Relaxed structures: PtPdSi

In PtPdSi, one Si atom in 8 was replaced by Al, Ge or As. All runs used one cell of 24 atoms, in which the atoms and the lattice relaxed.

Al substituting for Si in PtPdSi (F-43m), 1 in 8, relaxed in PBE (Quantum ESPRESSO):
{"group": "F-43m", "cell": {"a": 11.484}, "sites": [["Al", "4a", 0, 0, 0], ["Pd", "16e", 0.124, 0.124, 0.624], ["Pd", "16e", 0.1264, 0.1264, 0.1264], ["Pt", "16e", 0.1248, 0.1248, 0.3752], ["Pt", "16e", 0.1276, 0.1276, 0.8724], ["Si", "4b", 0, 0, 0.5], ["Si", "24g", 0, 0.25, 0.25]]}

Ge substituting for Si in PtPdSi (F-43m), 1 in 8, relaxed in PBE (Quantum ESPRESSO):
{"group": "F-43m", "cell": {"a": 11.505}, "sites": [["Ge", "4a", 0, 0, 0], ["Pd", "16e", 0.1243, 0.1243, 0.6243], ["Pd", "16e", 0.1269, 0.1269, 0.1269], ["Pt", "16e", 0.1246, 0.1246, 0.3754], ["Pt", "16e", 0.1276, 0.1276, 0.8724], ["Si", "4b", 0, 0, 0.5], ["Si", "24g", 0, 0.25, 0.25]]}

As substituting for Si in PtPdSi (F-43m), 1 in 8, relaxed in PBE (Quantum ESPRESSO):
{"group": "F-43m", "cell": {"a": 11.521}, "sites": [["As", "4a", 0, 0, 0], ["Pd", "16e", 0.1246, 0.1246, 0.6246], ["Pd", "16e", 0.1276, 0.1276, 0.1276], ["Pt", "16e", 0.1243, 0.1243, 0.3757], ["Pt", "16e", 0.1276, 0.1276, 0.8724], ["Si", "4b", 0, 0, 0.5], ["Si", "24g", 0.0001, 0.25, 0.75]]}
